Relaxed structures: ScSbSeTe2

A second layer was laid on a sheet of ScSbSeTe2, in different stackings. The atoms and the in-plane lattice relaxed, and the threefold axis kept the layers from sliding.

A sheet of ScSbSeTe2, relaxed in PBE+D3(BJ) (VASP):
5
Lattice="4.0886 0 0 -2.0443 3.5408 0 0 0 20.0287" pbc="T T F"
Se 2.044 1.18 6.392
Sb 0 2.361 7.874
Te 0 0 9.966
Sc 2.044 1.18 11.842
Te 0 2.361 13.393

A sheet of ScSbSeTe2, two layers, parallel, Se over Sc, relaxed in PBE+D3(BJ) (VASP):
10
Lattice="4.0849 0 0 -2.0424 3.5376 0 0 0 29.879" pbc="T T F"
Se 0 0 6.425
Sb 2.042 1.179 7.909
Te 0 2.358 10.004
Sc 0 0 11.873
Te 2.042 1.179 13.425
Se 0 0 16.448
Sb 2.042 1.179 17.934
Te 0 2.358 20.025
Sc 0 0 21.903
Te 2.042 1.179 23.455

A sheet of ScSbSeTe2, two layers, parallel, Se over Te, relaxed in PBE+D3(BJ) (VASP):
10
Lattice="4.0839 0 0 -2.0419 3.5367 0 0 0 30.579" pbc="T T F"
Se 0 0 6.473
Sb 2.042 1.179 7.957
Te 0 2.358 10.053
Sc 0 0 11.924
Te 2.042 1.179 13.475
Se 2.042 1.179 17.097
Sb 0 2.358 18.586
Te 0 0 20.676
Sc 2.042 1.179 22.554
Te 0 2.358 24.106

A sheet of ScSbSeTe2, two layers, turned 180°, Se over Sc, relaxed in PBE+D3(BJ) (VASP):
10
Lattice="4.0878 0 0 -2.0439 3.5401 0 0 0 29.879" pbc="T T F"
Se 0 0 6.467
Sb 2.044 1.18 7.949
Te 0 2.36 10.045
Sc 0 0 11.908
Te 2.044 1.18 13.463
Se 0 0 16.415
Sb 0 2.36 17.898
Te 2.044 1.18 19.985
Sc 0 0 21.86
Te 0 2.36 23.411

A sheet of ScSbSeTe2, two layers, turned 180°, Se over a deeper Te, relaxed in PBE+D3(BJ) (VASP):
10
Lattice="4.0837 0 0 -2.0419 3.5366 0 0 0 29.879" pbc="T T F"
Se 0 0 6.456
Sb 2.042 1.179 7.94
Te 0 2.358 10.037
Sc 0 0 11.902
Te 2.042 1.179 13.459
Se 0 2.358 16.417
Sb 2.042 1.179 17.902
Te 0 0 19.992
Sc 0 2.358 21.871
Te 2.042 1.179 23.424
